Relaxed structures: UNiSb2

In UNiSb2, every Sb atom was replaced by P, Sn or Bi. Each began in the structure of UNiSb2, and the atoms and the lattice relaxed within its symmetry.

UNiSb2 (P4/nmm), spin-polarized, not the ground state, relaxed in PBEsol (our DFT code):
{"group": "P4/nmm", "origin": 2, "cell": {"a": 4.298, "c": 8.911}, "sites": [["Ni", "2a", 0.25, 0.75, 0], ["Sb", "2b", 0.25, 0.75, 0.5], ["Sb", "2c", 0.25, 0.25, 0.1611], ["U", "2c", 0.25, 0.25, 0.7712]]}

UNiSb2 (P4/nmm), spin-polarized, not the ground state, relaxed in BEEF-vdW (VASP):
{"group": "P4/nmm", "origin": 2, "cell": {"a": 4.413, "c": 9.171}, "sites": [["Ni", "2a", 0.25, 0.75, 0], ["Sb", "2b", 0.25, 0.75, 0.5], ["Sb", "2c", 0.25, 0.25, 0.1552], ["U", "2c", 0.25, 0.25, 0.7703]]}

UNiSb2 (P4/nmm), spin-polarized, not the ground state, relaxed in r2SCAN (VASP) (doubtful):
{"group": "P4/nmm", "origin": 2, "cell": {"a": 4.385, "c": 9.277}, "sites": [["Ni", "2a", 0.25, 0.75, 0], ["Sb", "2b", 0.25, 0.75, 0.5], ["Sb", "2c", 0.25, 0.25, 0.1451], ["U", "2c", 0.25, 0.25, 0.7674]]}

UNiP2 (P4/nmm), spin-polarized, relaxed in BEEF-vdW (VASP) (doubtful):
{"group": "P4/nmm", "origin": 2, "cell": {"a": 3.737, "c": 9.249}, "sites": [["Ni", "2a", 0.25, 0.75, 0], ["P", "2b", 0.25, 0.75, 0.5], ["P", "2c", 0.25, 0.25, 0.1516], ["U", "2c", 0.25, 0.25, 0.7357]]}

UNiSn2 (P4/nmm), spin-polarized, not the ground state, relaxed in BEEF-vdW (VASP) (doubtful):
{"group": "P4/nmm", "origin": 2, "cell": {"a": 4.465, "c": 8.992}, "sites": [["Ni", "2a", 0.25, 0.75, 0], ["Sn", "2b", 0.25, 0.75, 0.5], ["Sn", "2c", 0.25, 0.25, 0.1692], ["U", "2c", 0.25, 0.25, 0.7841]]}

UNiSn2 (P4/nmm), spin-polarized, not the ground state, relaxed in r2SCAN (VASP) (doubtful):
{"group": "P4/nmm", "origin": 2, "cell": {"a": 4.399, "c": 9.126}, "sites": [["Ni", "2a", 0.25, 0.75, 0], ["Sn", "2b", 0.25, 0.75, 0.5], ["Sn", "2c", 0.25, 0.25, 0.1578], ["U", "2c", 0.25, 0.25, 0.7785]]}

UNiBi2 (P4/nmm), spin-polarized, not the ground state, relaxed in BEEF-vdW (VASP):
{"group": "P4/nmm", "origin": 2, "cell": {"a": 4.618, "c": 9.302}, "sites": [["Bi", "2b", 0.25, 0.75, 0.5], ["Bi", "2c", 0.25, 0.25, 0.163], ["Ni", "2a", 0.25, 0.75, 0], ["U", "2c", 0.25, 0.25, 0.7873]]}

UNiBi2 (P4/nmm), spin-polarized, not the ground state, relaxed in r2SCAN (VASP) (doubtful):
{"group": "P4/nmm", "origin": 2, "cell": {"a": 4.556, "c": 9.378}, "sites": [["Bi", "2b", 0.25, 0.75, 0.5], ["Bi", "2c", 0.25, 0.25, 0.1517], ["Ni", "2a", 0.25, 0.75, 0], ["U", "2c", 0.25, 0.25, 0.7806]]}
